Relaxed structures: In2Ga2As3Sb

The amount of Sn in In2Ga2As3Sb was varied, by putting it in place of one Ga atom (next to 3 As and 1 Sb) in cells of 32 and 16 atoms. In each cell the atoms and the lattice relaxed.

Sn substituting for Ga (next to 3 As and 1 Sb) in In2Ga2As3Sb (R3m), 12.5% Sn, relaxed in PBE (VASP):
{"group": "R3m", "cell": {"a": 8.692, "c": 42.375}, "sites": [["As", "3a", 0, 0, 0.0606], ["As", "3a", 0, 0, 0.5646], ["As", "3a", 0, 0, 0.8116], ["As", "9b", 0.0179, 0.509, 0.5636], ["As", "9b", 0.1667, 0.3334, 0.394], ["As", "9b", 0.167, 0.334, 0.1456], ["Ga", "3a", 0, 0, 0.0018], ["Ga", "9b", 0.0026, 0.5013, 0.2491], ["Ga", "9b", 0.1688, 0.3376, 0.3353], ["In", "3a", 0, 0, 0.501], ["In", "3a", 0, 0, 0.7486], ["In", "9b", 0.0002, 0.5001, 0.749], ["In", "9b", 0.0013, 0.5006, 0.5], ["Sb", "3a", 0, 0, 0.3156], ["Sb", "9b", 0.1672, 0.3343, 0.6463], ["Sn", "3a", 0, 0, 0.2478]]}

Sn substituting for Ga (next to 3 As and 1 Sb) in In2Ga2As3Sb (R3m), 25% Sn, relaxed in PBE (VASP):
16
Lattice="-2.1897 3.7927 0 4.3795 0 0 -2.1897 1.2642 -28.4729" pbc="T T T"
Ga 2.19 1.264 -28.451
Sb 0 2.528 -27.556
Ga 0 2.528 -24.853
As -2.19 3.793 -24.145
In -2.19 3.793 -21.46
As 2.19 1.264 -20.558
In 2.19 1.264 -17.89
As 0 2.528 -16.984
Ga 0 2.528 -14.501
Sb -2.19 3.793 -13.583
Sn -2.19 3.793 -10.657
As 2.19 1.264 -9.672
In 2.19 1.264 -6.929
As 0 2.528 -6.062
In 0 2.528 -3.359
As -2.19 3.793 -2.477
